Relaxed structures: Hf2Al3

One point defect at a time was put into Hf2Al3: Al vacancy (11-fold site); Al interstitial. The perfect cell has 30 atoms. Its lattice was held, and the atoms relaxed.

A neutral Al vacancy (11-fold site) in Hf2Al3 (Fdd2), 30-atom cell, relaxed in r2SCAN (VASP):
29
Lattice="4.7395 -6.8728 0 4.7395 6.8728 0 -4.7395 0 8.2414" pbc="T T T"
Al 2.386 -3.507 0.956
Al 5.371 1.516 1.329
Hf 4.12 4.166 1.349
Hf 5.35 -4.171 1.355
Al 4.081 -1.57 1.39
Al -0.118 0.065 2.162
Hf 6.487 -0.736 2.71
Hf 3.015 0.766 2.695
Al 1.702 -1.753 2.768
Al 2.366 3.448 3.442
Hf 0.726 -4.182 3.988
Hf 4.087 -2.702 4.049
Al 0.668 1.607 4.147
Al -0.631 -1.617 4.17
Al 4.771 0.006 4.807
Hf -1.726 0.739 5.396
Hf 1.762 -0.715 5.47
Al 3.056 1.865 5.467
Al 1.729 5.013 5.496
Al 2.366 -3.442 6.163
Al 0.664 -5.296 6.862
Hf -0.685 -2.753 6.912
Al 4.094 -1.601 6.854
Hf 0.691 2.715 6.86
Al -0.041 -0.023 7.524
Al 1.712 -1.871 8.236
Hf -3.037 -0.731 8.223
Hf 3 0.712 8.159
Al -1.729 1.865 8.23

A neutral Al vacancy (11-fold site) in Hf2Al3 (Fdd2), 30-atom cell, relaxed in PBEsol (VASP):
29
Lattice="4.7338 -6.8393 0 4.7338 6.8393 0 -4.7338 0 8.2232" pbc="T T T"
Al 6.452 -1.864 0.01
Al 2.386 -3.499 0.969
Al 5.352 1.481 1.327
Hf 5.324 -4.149 1.351
Al 4.092 -1.535 1.4
Hf 4.136 4.143 1.351
Al -0.129 0.065 2.134
Hf 6.505 -0.723 2.713
Hf 2.99 0.772 2.689
Al 1.706 -1.739 2.78
Al 2.356 3.439 3.402
Hf 0.731 -4.17 3.965
Hf 4.086 -2.702 4.042
Al 0.661 1.586 4.15
Al -0.615 -1.608 4.186
Al 4.753 -0.001 4.759
Hf -1.746 0.751 5.359
Hf 1.787 -0.709 5.463
Al 3.049 1.875 5.454
Al 1.737 4.982 5.496
Al 2.352 -3.42 6.133
Al 0.656 -5.294 6.852
Hf -0.68 -2.752 6.924
Al 4.102 -1.583 6.851
Hf 0.689 2.706 6.859
Al -0.055 -0.026 7.455
Hf 2.98 0.714 8.134
Hf -3.017 -0.733 8.219
Al -1.736 1.868 8.219

A neutral Al interstitial in Hf2Al3 (Fdd2), 30-atom cell, relaxed in r2SCAN (VASP):
31
Lattice="4.7395 -6.8728 0 4.7395 6.8728 0 -4.7395 0 8.2414" pbc="T T T"
Al 2.39 -3.386 0.806
Al 4.113 -1.455 1.438
Al 5.407 1.556 1.438
Hf 5.393 -4.031 1.549
Hf 4.127 4.132 1.549
Al 0.02 0.05 2.075
Hf 6.728 -0.843 2.57
Hf 2.792 0.944 2.57
Al 3.015 -5.012 2.82
Al 1.766 -1.76 2.82
Al 2.39 3.487 3.67
Al 4.76 0.05 3.895
Hf 0.627 -4.091 4.123
Hf 4.153 -2.681 4.123
Al -0.569 -1.453 4.216
Al 0.61 1.554 4.216
Hf 1.881 -0.696 5.532
Hf -1.84 0.796 5.532
Al 3.108 1.861 5.537
Al 1.672 5.113 5.537
Al 2.39 -3.386 6.059
Al 4.76 0.05 6.2
Hf -0.719 -2.581 6.839
Hf 0.76 2.682 6.839
Al 0.728 -4.833 7.204
Al -0.687 4.934 7.204
Al 0.02 0.05 7.562
Al 1.686 -1.902 8.227
Hf -2.991 -0.656 8.226
Hf 3.032 0.757 8.226
Al -1.645 2.003 8.227

A neutral Al interstitial in Hf2Al3 (Fdd2), 30-atom cell, relaxed in PBEsol (VASP):
31
Lattice="4.7338 -6.8393 0 4.7338 6.8393 0 -4.7338 0 8.2232" pbc="T T T"
Al 2.387 -3.37 0.783
Al 4.114 -1.438 1.44
Al 5.394 1.538 1.44
Hf 5.377 -4.01 1.555
Hf 4.131 4.11 1.555
Al 0.02 0.05 2.04
Hf 6.738 -0.84 2.563
Hf 2.77 0.94 2.563
Al 3.003 -4.978 2.825
Al 1.771 -1.761 2.825
Al 2.387 3.47 3.639
Al 4.754 0.05 3.866
Hf 0.611 -4.07 4.114
Hf 4.164 -2.669 4.114
Al -0.559 -1.429 4.221
Al 0.6 1.529 4.221
Hf 1.892 -0.692 5.524
Hf -1.851 0.792 5.524
Al 3.094 1.868 5.533
Al 1.681 5.071 5.533
Al 2.387 -3.37 6.021
Al 4.754 0.05 6.177
Hf -0.712 -2.568 6.831
Hf 0.753 2.669 6.831
Al 0.729 -4.809 7.208
Al -0.688 4.909 7.208
Al 0.02 0.05 7.512
Al 1.682 -1.9 8.216
Hf -2.976 -0.655 8.203
Hf 3.016 0.755 8.203
Al -1.641 2 8.216
